Relaxed structures: NiPS3

One point defect at a time was put into a sheet of NiPS3: P vacancy; P-on-Ni antisite; S-on-Ni antisite. The perfect cell has 30 atoms. Its lattice was held, and the atoms relaxed.

A neutral P vacancy in a sheet of NiPS3, 30-atom cell, relaxed in LDA (doubtful):
29
Lattice="8.4967 -4.9099 0 0.0038 9.8133 0 0 0 16.0283" pbc="T T F"
S 0.996 1.724 6.338
S 6.51 4.904 6.338
S 0.999 8.089 6.338
P 0 0 6.633
S 6.654 -1.716 6.755
S 3.687 -0.001 6.755
S 6.656 1.711 6.755
S 3.789 3.252 6.902
S 0.926 4.906 6.902
S 3.79 6.559 6.902
P 5.666 -0.002 7.28
Ni 2.833 1.678 8.052
Ni 0.039 3.293 8.052
Ni 5.63 3.291 8.052
P 2.835 4.906 8.052
Ni 0.04 6.521 8.052
Ni 5.631 6.518 8.052
Ni 2.836 8.133 8.052
P 0 0 8.824
S 1.88 3.253 9.201
S 4.744 4.905 9.201
S 1.881 6.559 9.201
S 7.508 -3.196 9.349
S 1.979 -0.001 9.349
S 7.51 3.19 9.349
P 5.666 -0.002 9.471
S 4.67 -1.726 9.766
S 7.657 -0.003 9.766
S 4.671 1.722 9.766
